Relaxed structures: LaTi2Ga4

The outermost plane of Ga on both faces of a (100) film of LaTi2Ga4 was replaced by Al, Zn or In. The film has 28 atoms in its cell. They relaxed, at the in-plane lattice that an earlier step gave it.

A (100) film of LaTi2Ga4, about 14 Å thick (on the ordered crystal's own axes), relaxed in PBEsol:
28
Lattice="5.395 0 0 0 6.8476 0 0 0 25.9361" pbc="T T F"
Ga 0 2.043 6.602
Ga 0 4.804 6.602
La 2.697 3.424 7.445
Ti 1.295 0 7.895
Ti 4.1 0 7.895
Ga 0 2.129 9.218
Ga 0 4.719 9.218
Ga 2.697 1.409 9.845
Ga 2.697 5.439 9.845
La 0 0 11.266
Ti 1.338 3.424 11.278
Ti 4.057 3.424 11.278
Ga 2.697 1.336 12.563
Ga 2.697 5.512 12.563
Ga 0 2.088 13.373
Ga 0 4.76 13.373
Ti 1.36 0 14.658
Ti 4.035 0 14.658
La 2.697 3.424 14.67
Ga 0 2.015 16.091
Ga 0 4.833 16.091
Ga 2.697 1.295 16.718
Ga 2.697 5.552 16.718
Ti 1.403 3.424 18.041
Ti 3.992 3.424 18.041
La 0 0 18.491
Ga 2.697 1.381 19.334
Ga 2.697 5.467 19.334

A (100) film of LaTi2Ga4, about 14 Å thick (on the ordered crystal's own axes), relaxed in r2SCAN:
28
Lattice="5.395 0 0 0 6.8476 0 0 0 25.9361" pbc="T T F"
Ga 0 2.032 6.52
Ga 0 4.816 6.52
La 2.697 3.424 7.298
Ti 1.297 0 7.82
Ti 4.098 0 7.82
Ga 0 2.127 9.154
Ga 0 4.721 9.154
Ga 2.697 1.422 9.784
Ga 2.697 5.426 9.784
La 0 0 11.235
Ti 1.335 3.424 11.25
Ti 4.06 3.424 11.25
Ga 2.697 1.339 12.563
Ga 2.697 5.509 12.563
Ga 0 2.085 13.373
Ga 0 4.763 13.373
Ti 1.362 0 14.686
Ti 4.033 0 14.686
La 2.697 3.424 14.701
Ga 0 2.002 16.152
Ga 0 4.846 16.152
Ga 2.697 1.297 16.783
Ga 2.697 5.551 16.783
Ti 1.401 3.424 18.116
Ti 3.994 3.424 18.116
La 0 0 18.638
Ga 2.697 1.392 19.416
Ga 2.697 5.456 19.416

A (100) film of LaTi2Ga4, about 14 Å thick (on the ordered crystal's own axes), with Al for the outermost Ga, relaxed in PBEsol:
28
Lattice="5.395 0 0 0 6.8476 0 0 0 25.7321" pbc="T T F"
Al 0 2.021 6.427
Al 0 4.827 6.427
La 2.697 3.424 7.416
Ti 1.311 0 7.824
Ti 4.084 0 7.824
Ga 0 2.136 9.086
Ga 0 4.712 9.086
Ga 2.697 1.405 9.77
Ga 2.697 5.442 9.77
La 0 0 11.154
Ti 1.336 3.424 11.177
Ti 4.059 3.424 11.177
Ga 2.697 1.335 12.467
Ga 2.697 5.512 12.467
Ga 0 2.089 13.265
Ga 0 4.759 13.265
Ti 1.361 0 14.555
Ti 4.034 0 14.555
La 2.697 3.424 14.578
Ga 0 2.019 15.962
Ga 0 4.829 15.962
Ga 2.697 1.288 16.646
Ga 2.697 5.56 16.646
Ti 1.386 3.424 17.908
Ti 4.009 3.424 17.908
La 0 0 18.316
Al 2.697 1.403 19.305
Al 2.697 5.444 19.305

A (100) film of LaTi2Ga4, about 14 Å thick (on the ordered crystal's own axes), with Al for the outermost Ga, relaxed in r2SCAN:
28
Lattice="5.395 0 0 0 6.8476 0 0 0 25.7321" pbc="T T F"
Al 0 2.013 6.345
Al 0 4.834 6.345
La 2.697 3.424 7.292
Ti 1.311 0 7.746
Ti 4.084 0 7.746
Ga 0 2.134 9.023
Ga 0 4.713 9.023
Ga 2.697 1.413 9.714
Ga 2.697 5.435 9.714
La 0 0 11.126
Ti 1.334 3.424 11.15
Ti 4.061 3.424 11.15
Ga 2.697 1.338 12.465
Ga 2.697 5.509 12.465
Ga 0 2.085 13.267
Ga 0 4.762 13.267
Ti 1.364 0 14.582
Ti 4.031 0 14.582
La 2.697 3.424 14.606
Ga 0 2.011 16.018
Ga 0 4.837 16.018
Ga 2.697 1.29 16.709
Ga 2.697 5.558 16.709
Ti 1.387 3.424 17.986
Ti 4.008 3.424 17.986
La 0 0 18.44
Al 2.697 1.411 19.387
Al 2.697 5.437 19.387

A (100) film of LaTi2Ga4, about 14 Å thick (on the ordered crystal's own axes), with Zn for the outermost Ga, relaxed in PBEsol:
28
Lattice="5.395 0 0 0 6.8476 0 0 0 25.7321" pbc="T T F"
Zn 0 2.083 6.416
Zn 0 4.765 6.416
La 2.697 3.424 7.395
Ti 1.298 0 7.827
Ti 4.097 0 7.827
Ga 0 2.121 9.092
Ga 0 4.726 9.092
Ga 2.697 1.412 9.753
Ga 2.697 5.436 9.753
La 0 0 11.154
Ti 1.339 3.424 11.174
Ti 4.056 3.424 11.174
Ga 2.697 1.339 12.473
Ga 2.697 5.508 12.473
Ga 0 2.084 13.259
Ga 0 4.763 13.259
Ti 1.358 0 14.558
Ti 4.037 0 14.558
La 2.697 3.424 14.578
Ga 0 2.012 15.979
Ga 0 4.836 15.979
Ga 2.697 1.302 16.64
Ga 2.697 5.545 16.64
Ti 1.399 3.424 17.905
Ti 3.996 3.424 17.905
La 0 0 18.337
Zn 2.697 1.341 19.316
Zn 2.697 5.507 19.316

A (100) film of LaTi2Ga4, about 14 Å thick (on the ordered crystal's own axes), with Zn for the outermost Ga, relaxed in r2SCAN:
28
Lattice="5.395 0 0 0 6.8476 0 0 0 25.7321" pbc="T T F"
Zn 0 2.068 6.297
Zn 0 4.779 6.297
La 2.697 3.424 7.262
Ti 1.295 0 7.751
Ti 4.1 0 7.751
Ga 0 2.122 9.029
Ga 0 4.725 9.029
Ga 2.697 1.426 9.687
Ga 2.697 5.421 9.687
La 0 0 11.122
Ti 1.336 3.424 11.15
Ti 4.059 3.424 11.15
Ga 2.697 1.344 12.473
Ga 2.697 5.504 12.473
Ga 0 2.08 13.259
Ga 0 4.768 13.259
Ti 1.361 0 14.582
Ti 4.034 0 14.582
La 2.697 3.424 14.611
Ga 0 1.997 16.045
Ga 0 4.85 16.045
Ga 2.697 1.301 16.703
Ga 2.697 5.546 16.703
Ti 1.402 3.424 17.981
Ti 3.993 3.424 17.981
La 0 0 18.47
Zn 2.697 1.355 19.435
Zn 2.697 5.492 19.435

A (100) film of LaTi2Ga4, about 14 Å thick (on the ordered crystal's own axes), with In for the outermost Ga, relaxed in PBEsol:
28
Lattice="5.395 0 0 0 6.8476 0 0 0 25.7321" pbc="T T F"
In 0 1.91 6.148
In 0 4.938 6.148
La 2.697 3.424 7.446
Ti 1.348 0 7.856
Ti 4.047 0 7.856
Ga 0 2.137 9.081
Ga 0 4.71 9.081
Ga 2.697 1.416 9.775
Ga 2.697 5.432 9.775
La 0 0 11.144
Ti 1.339 3.424 11.176
Ti 4.056 3.424 11.176
Ga 2.697 1.336 12.477
Ga 2.697 5.512 12.477
Ga 0 2.088 13.255
Ga 0 4.759 13.255
Ti 1.358 0 14.556
Ti 4.037 0 14.556
La 2.697 3.424 14.588
Ga 0 2.008 15.957
Ga 0 4.84 15.957
Ga 2.697 1.287 16.652
Ga 2.697 5.561 16.652
Ti 1.35 3.424 17.876
Ti 4.045 3.424 17.876
La 0 0 18.287
In 2.697 1.514 19.584
In 2.697 5.333 19.584

A (100) film of LaTi2Ga4, about 14 Å thick (on the ordered crystal's own axes), with In for the outermost Ga, relaxed in r2SCAN:
28
Lattice="5.395 0 0 0 6.8476 0 0 0 25.7321" pbc="T T F"
In 0 1.884 6.026
In 0 4.964 6.026
La 2.697 3.424 7.321
Ti 1.35 0 7.775
Ti 4.045 0 7.775
Ga 0 2.135 9.02
Ga 0 4.712 9.02
Ga 2.697 1.424 9.709
Ga 2.697 5.424 9.709
La 0 0 11.116
Ti 1.336 3.424 11.148
Ti 4.059 3.424 11.148
Ga 2.697 1.34 12.475
Ga 2.697 5.507 12.475
Ga 0 2.084 13.257
Ga 0 4.764 13.257
Ti 1.361 0 14.584
Ti 4.034 0 14.584
La 2.697 3.424 14.617
Ga 0 2 16.023
Ga 0 4.847 16.023
Ga 2.697 1.288 16.712
Ga 2.697 5.559 16.712
Ti 1.347 3.424 17.957
Ti 4.048 3.424 17.957
La 0 0 18.411
In 2.697 1.54 19.706
In 2.697 5.308 19.706
